Crystal record: WCrO6 (Imma)

WCrO6 was modelled from WMoO6 (Imma; itself made from WO3 by substitution) by replacing Mo by Cr.

Method
We optimised the atoms and lattice with plane-wave r2SCAN in VASP, keeping the symmetry. For comparison we relaxed it with the machine-learned potential PET-OMat-S.

Computing times, on virtual CPUs of a shared server
Method | k-points | One run
r2SCAN (VASP) | 5×5×5 | not given
r2SCAN (GPAW) | 5×5×5 | 24 min on 8 CPUs
LAK (VASP) | 5×5×5 | not given
PET-OMat-S | n/a | under 1 s on 1 CPU
One run is the wall time to compute the 16-atom cell from scratch, at fixed geometry with those k-points, plus any analysis of its bands, orbitals and charges, which differs between methods.

A machine-learned potential finds that this structure, once disturbed, distorts and gains at least 124 meV per atom. The properties listed below are for a state with no moment on Cr.

Structure
{"space_group": "Imma (No. 74)", "abc_angstrom": [7.162, 7.174, 8.864], "angles": [90, 90, 90], "sites": [["O", "4e", 0, 0.75, 0.2469], ["O", "8i", 0.2443, 0.75, 0.0091], ["O", "4b", 0, 0, 0.5], ["O", "4a", 0, 0, 0], ["O", "4e", 0, 0.25, 0.216], ["Cr", "4e", 0, 0.25, 0.0367], ["W", "4e", 0, 0.25, 0.5597]]}

Cr has 5 O at 1.59 to 1.82 Å; W has 5 O at 1.71 to 1.89 Å.

Properties
Formation energy (eV/atom): r2SCAN gives −1.764
Volume per atom (Å³): r2SCAN gives 14.23, PET-OMat-S gives 15.96
Bulk modulus (GPa): PET-OMat-S gives 38

It has no band gap in r2SCAN.

Stability
At 0 K, PET-OMat-S finds it unstable, with imaginary vibration at the zone centre (down to 403i cm⁻¹).